Relaxed structures: ScSF

In ScSF, a fraction x of the Sc atoms was replaced by Lu. Every composition used one cell of 12 atoms with 4 of these sites, and the atoms and the lattice relaxed.

ScSF (P4/nmm), relaxed in r2SCAN+SOC:
{"group": "P4/nmm", "origin": 2, "cell": {"a": 3.54, "c": 6.577}, "sites": [["F", "2a", 0.25, 0.75, 0], ["S", "2c", 0.25, 0.25, 0.3612], ["Sc", "2c", 0.25, 0.25, 0.7761]]}

ScSF (P4/nmm), relaxed in PBE0+SOC:
{"group": "P4/nmm", "origin": 2, "cell": {"a": 3.535, "c": 6.563}, "sites": [["F", "2a", 0.25, 0.75, 0], ["S", "2c", 0.25, 0.25, 0.3622], ["Sc", "2c", 0.25, 0.25, 0.7745]]}

LuSc3S4F4 (I4mm), relaxed in PBEsol:
{"group": "I4mm", "cell": {"a": 5.013, "c": 13.165}, "sites": [["F", "8c", 0.2478, 0.2478, 0.249], ["Lu", "2a", 0, 0, 0.8616], ["S", "2a", 0, 0, 0.0706], ["S", "2a", 0, 0, 0.5684], ["S", "4b", 0, 0.5, 0.4331], ["Sc", "2a", 0, 0, 0.3633], ["Sc", "4b", 0, 0.5, 0.1369]]}

LuSc3S4F4 (I4mm), relaxed in PBE0+SOC:
{"group": "I4mm", "cell": {"a": 5.06, "c": 13.243}, "sites": [["F", "8c", 0.2476, 0.2476, 0.2491], ["Lu", "2a", 0, 0, 0.8616], ["S", "2a", 0, 0, 0.0721], ["S", "2a", 0, 0, 0.5698], ["S", "4b", 0, 0.5, 0.4321], ["Sc", "2a", 0, 0, 0.3638], ["Sc", "4b", 0, 0.5, 0.1361]]}

LuScS2F2 (Imma), relaxed in PBEsol:
{"group": "Imma", "cell": {"a": 5.064, "b": 5.07, "c": 13.27}, "sites": [["F", "8g", 0.25, 0.004, 0.25], ["Lu", "4e", 0, 0.25, 0.8624], ["S", "4e", 0, 0.25, 0.0701], ["S", "4e", 0, 0.25, 0.5678], ["Sc", "4e", 0, 0.25, 0.3644]]}

LuScS2F2 (Imma), relaxed in r2SCAN:
{"group": "Imma", "cell": {"a": 5.113, "b": 5.118, "c": 13.357}, "sites": [["F", "8g", 0.25, 0.0035, 0.75], ["Lu", "4e", 0, 0.25, 0.362], ["S", "4e", 0, 0.25, 0.0695], ["S", "4e", 0, 0.25, 0.5717], ["Sc", "4e", 0, 0.25, 0.8644]]}

LuScS2F2 (Imma), relaxed in r2SCAN+SOC:
{"group": "Imma", "cell": {"a": 5.111, "b": 5.116, "c": 13.356}, "sites": [["F", "8g", 0.25, 0.0034, 0.25], ["Lu", "4e", 0, 0.25, 0.6379], ["S", "4e", 0, 0.25, 0.4283], ["S", "4e", 0, 0.25, 0.9305], ["Sc", "4e", 0, 0.25, 0.1357]]}

LuScS2F2 (Imma), relaxed in PBE0+SOC:
{"group": "Imma", "cell": {"a": 5.115, "b": 5.122, "c": 13.353}, "sites": [["F", "8g", 0.25, 0.0042, 0.25], ["Lu", "4e", 0, 0.25, 0.6376], ["S", "4e", 0, 0.25, 0.4287], ["S", "4e", 0, 0.25, 0.9312], ["Sc", "4e", 0, 0.25, 0.1348]]}

Lu3ScS4F4 (I4mm), relaxed in PBEsol:
{"group": "I4mm", "cell": {"a": 5.118, "c": 13.363}, "sites": [["F", "8c", 0.2484, 0.2484, 0.2494], ["Lu", "2a", 0, 0, 0.6367], ["Lu", "4b", 0, 0.5, 0.3633], ["S", "2a", 0, 0, 0.4302], ["S", "2a", 0, 0, 0.9327], ["S", "4b", 0, 0.5, 0.071], ["Sc", "2a", 0, 0, 0.1341]]}

Lu3ScS4F4 (I4mm), relaxed in r2SCAN:
{"group": "I4mm", "cell": {"a": 5.167, "c": 13.445}, "sites": [["F", "8c", 0.2488, 0.2488, 0.2497], ["Lu", "2a", 0, 0, 0.6371], ["Lu", "4b", 0, 0.5, 0.3628], ["S", "2a", 0, 0, 0.4288], ["S", "2a", 0, 0, 0.9311], ["S", "4b", 0, 0.5, 0.0726], ["Sc", "2a", 0, 0, 0.1336]]}

Lu3ScS4F4 (I4mm), relaxed in PBE0+SOC:
{"group": "I4mm", "cell": {"a": 5.175, "c": 13.454}, "sites": [["F", "8c", 0.2485, 0.2485, 0.2496], ["Lu", "2a", 0, 0, 0.6367], ["Lu", "4b", 0, 0.5, 0.3632], ["S", "2a", 0, 0, 0.4293], ["S", "2a", 0, 0, 0.932], ["S", "4b", 0, 0.5, 0.0723], ["Sc", "2a", 0, 0, 0.1327]]}

LuSF (P4/nmm), relaxed in r2SCAN+SOC:
{"group": "P4/nmm", "origin": 2, "cell": {"a": 3.684, "c": 6.761}, "sites": [["F", "2a", 0.25, 0.75, 0], ["Lu", "2c", 0.25, 0.25, 0.7719], ["S", "2c", 0.25, 0.25, 0.3557]]}

LuSF (P4/nmm), relaxed in PBE0+SOC:
{"group": "P4/nmm", "origin": 2, "cell": {"a": 3.696, "c": 6.773}, "sites": [["F", "2a", 0.25, 0.75, 0], ["Lu", "2c", 0.25, 0.25, 0.7712], ["S", "2c", 0.25, 0.25, 0.3566]]}
